Crystal record: PbHfN2 (Ima2)

This crystal was built from SnGeN2 (Ima2) by replacing Sn by Pb, then replacing Ge by Hf.

Method
The geometry is from PBEsol (our DFT code, 420 eV cutoff) under symmetry constraints. Single-point runs followed with the hybrid PBE0 (our DFT code). Values from the machine-learned potential PET-OMat-S and r2SCAN (our DFT code) follow a separate relaxation.

Computing times, on virtual CPUs of a shared Intel Xeon (Granite Rapids) server
Method | k-points | One run
PBEsol (our DFT code) | 6×6×6 | 1.7 min on 1 CPU
r2SCAN (our DFT code) | 6×6×6 | 61 s on 1 CPU
PBE0 (our DFT code) | 4×4×4 | 4.2 min on 1 CPU
PET-OMat-S | n/a | 1.3 s on 1 CPU
One run is the wall time to compute the 8-atom cell from scratch, at fixed geometry with those k-points, plus any analysis of its bands, orbitals and charges, which differs between methods.

The PBE0 k-mesh misses a band edge, which was reached by a step of 0.18 eV along the PBEsol bands. Spin-orbit coupling is left out of the properties listed below, though the crystal holds Pb. In PBEsol, the conduction edge lies off the points of symmetry and was only roughly located, which at times puts the electron mass 10% or more off.

Structure
{"space_group": "Ima2 (No. 46)", "abc_angstrom": [6.13, 8.292, 5.571], "angles": [90, 90, 90], "sites": [["N", "4b", 0.25, 0.3606, 0.3907], ["N", "4a", 0, 0, 0.4038], ["Hf", "4b", 0.25, 0.1323, 0.2572], ["Pb", "4b", 0.25, 0.6074, 0.1983]]}

Hf has 4 N at 2.03 to 2.05 Å; Pb has 3 N at 2.31 to 2.41 Å.

Stability
At 0 K, PBEsol finds no imaginary vibration at the zone centre.

Properties
Property | PBEsol | PBE0 | PET-OMat-S | r2SCAN
Band gap (eV) | 2.11 | 3.57 | n/a | 2.51
Formation energy (eV/atom) | −0.714 | n/a | −0.750 | −0.842
Volume per atom (Å³) | 17.70 | n/a | 18.35 | 18.04
Mean static permittivity | 22.3 | n/a | n/a | n/a
Bulk modulus (GPa) | 75 | n/a | 72 | 78
Harmonic-mean electron mass (m_e) | 0.427 | n/a | n/a | 0.447

In PBEsol the gap is indirect. In VASP, PBEsol gives a formation energy of −0.777 eV/atom.